Crystal record: PtNi2RuAl2 (P4mm)

PtNi2RuAl2 was built from PtNi2CuAl2 (P4mm; itself made from NiAl by substitution) by replacing Cu by Ru.

PBE: plane-wave DFT (VASP), gave the structure
PET-OMat-S: machine-learned potential, relaxed for itself

Computing times, on virtual CPUs of a shared server
Method | k-points | One run
PBE (VASP) | 12×12×4 | not given
r2SCAN (GPAW) | 12×12×4 | 3.3 min on 8 CPUs
PET-OMat-S | n/a | under 1 s on 1 CPU
One run is the wall time to compute the 6-atom cell from scratch, at fixed geometry with those k-points, plus any analysis of its bands, orbitals and charges, which differs between methods.

The properties listed below are for a state with no moment on Ni. The plasma energy is the unscreened one, from the bands' slopes on the Fermi surface, which was sampled on a fine grid of its own, and not on the k-mesh. It is not the plasmon's energy, which is shifted by transitions between bands. Among metals that have been measured, Drude fits to optical data mostly come within 10% of such values for simple and noble metals. They are up to about 40% lower for transition metals and their compounds, and lower still for strongly correlated ones. The mean over directions is a root mean square. Spin-orbit coupling can matter with Pt: in tests on metals with 5d elements, it lowered the plasma energy by 5% typically and 17% at most. The product ρλ of resistivity and mean free path follows from the Fermi surface alone, which was sampled on a fine grid of its own, and not on the k-mesh. It assumes one mean free path λ for all electrons, and gives neither ρ nor λ by itself. The smaller it is, the less resistivity a thin film's or wire's surfaces add. As a guide to real films it is rough: among metals that have been measured, fits to resistivity against thickness match it for some, and are larger for most, at times tenfold. The mean over directions is a harmonic one. Spin-orbit coupling can matter with Pt: in tests on W and Pt, it raised ρλ by 10 to 25%.

The crystal is tetragonal (P4mm). Its primitive cell in POSCAR format:
PtNi2RuAl2
1.0
2.8436 0 0
0 2.8436 0
0 0 9.623
Al Ni Ru Pt
2 2 1 1
Direct
0.5 0.5 0.1483
0.5 0.5 0.8373
0 0 0.993
0 0 0.6935
0 0 0.3169
0.5 0.5 0.511

Property | Method and value
Formation energy (eV/atom) | PBE gives −0.424, PET-OMat-S gives −0.416
Volume per atom (Å³) | PBE gives 12.97, PET-OMat-S gives 12.93
Drude plasma energy (mean over directions), in eV | PBE gives 4.00
Resistivity times mean free path, ρλ (mean over directions), in 10⁻¹⁶ Ω m² | PBE gives 11.0

It has no band gap in PBE, and the states at the Fermi level are mainly Ru d and Ni d.

At 0 K, PET-OMat-S finds no imaginary vibration in a supercell of 24 atoms.